Monoclinic TiVSe2Te2 from first principles

The starting structure is that of VSe2 (P-3m1), with half of the Se replaced by Te and half of the V replaced by Ti in one ordered arrangement.

We optimised the atoms and lattice with plane-wave PBE+D3(BJ) in VASP, keeping the symmetry.

Computing times, on virtual CPUs of a shared server
Method | k-points | One run
PBE+D3(BJ) (VASP) | 7×11×7 | 3.9 min on 8 CPUs
One run is the wall time to compute the 6-atom cell from scratch, at fixed geometry with those k-points, plus any analysis of its bands, orbitals and charges, which differs between methods.

The density of states is a broadened average over interpolated bands, and can be 20% or more from the value at the Fermi level itself. The spins were started parallel, and another order may lie lower.

data_TiVSe2Te2
_symmetry_space_group_name_H-M 'Pm'
_symmetry_Int_Tables_number 6
_cell_length_a 6.097
_cell_length_b 3.519
_cell_length_c 6.202
_cell_angle_alpha 90
_cell_angle_beta 90.29
_cell_angle_gamma 90
loop_
_atom_site_label
_atom_site_fract_x
_atom_site_fract_y
_atom_site_fract_z
Ti1 0.4991 0.5 0.0231
V1 0.0016 0 0.0183
Se1 0.6715 0 0.2574
Se2 0.1617 0.5 0.2526
Te1 0.8352 0.5 0.7268
Te2 0.3308 0 0.7217

Method | Formation energy (eV/atom) | Spin moment per atom (μB) | Volume per atom (Å³) | Density of states at E_F (states/eV per atom)
PBE+D3(BJ) | −0.700 | 0.21 | 22.18 | 0.55

It has no band gap in PBE+D3(BJ), and the states at the Fermi level are mainly V d and Ti d.